Monoclinic InGaSSe from first principles

The starting structure is that of InS (Pnnm), with half of the S replaced by Se and half of the In replaced by Ga in one ordered arrangement.

How was it computed?
We optimised the atoms and lattice with plane-wave PBEsol in our DFT code, keeping the symmetry. We then ran the hybrid HSE06 (VASP) and the hybrid HISS (our DFT code) on the result. For comparison we relaxed it with r2SCAN (our DFT code).

Computing times, on virtual CPUs of a shared AMD EPYC server
Method | k-points | One run
PBEsol (our DFT code) | 5×6×3 | 20 s on 1 CPU
r2SCAN (our DFT code) | 5×6×3 | 24 s on 1 CPU
HSE06 (VASP) | 3×4×2 | not given
HSE06 (our DFT code) | 3×4×2 | 45 s on 1 CPU
HISS (our DFT code) | 3×4×2 | 52 s on 1 CPU
One run is the wall time to compute the 8-atom cell from scratch, at fixed geometry with those k-points, plus any analysis of its bands, orbitals and charges, which differs between methods. Semilocal runs correct the energies, forces and stresses of HSE06 (our DFT code) and HISS (our DFT code) for a coarse k-mesh, and a single run's time leaves them out.

The formation energy's elemental references include the S8 molecule. HISS is a doubly range-separated hybrid on PBE, with exact exchange only at middle range.

Where are the atoms?
The crystal is monoclinic, P2/m (No. 10), with a = 4.725 Å, b = 3.853 Å, c = 10.289 Å, β = 93.0°. Its sites are S 2n (0.414, 1/2, 0.1423); Ga 2m (0.121, 0, 0.1103); Se 2m (0.029, 0, 0.6636); In 2n (0.599, 1/2, 0.3754).

What does the calculation predict?
Band gap (eV): PBEsol gives 1.22, HSE06 gives 2.06, r2SCAN gives 1.82, HISS gives 2.37
Formation energy (eV/atom): PBEsol gives −0.499, r2SCAN gives −0.648
Volume per atom (Å³): PBEsol gives 23.39, r2SCAN gives 25.53
Bulk modulus (GPa): PBEsol gives 27, r2SCAN gives 26
Harmonic-mean electron mass (m_e): PBEsol gives 0.270
Harmonic-mean hole mass (m_e): PBEsol gives 0.51, r2SCAN gives 0.48, HISS gives 0.53
Shear modulus (GPa): PBEsol gives 18, r2SCAN gives 17
Debye temperature from elasticity (K): PBEsol gives 215, r2SCAN gives 211

In PBEsol the gap is indirect; the valence edge is mainly S p and Se p. The machine-learned potential PET-OMat-S has no result, as it relaxes the parent to another structure.

What is known of its stability?
At 0 K, PBEsol finds no imaginary vibration at the zone centre.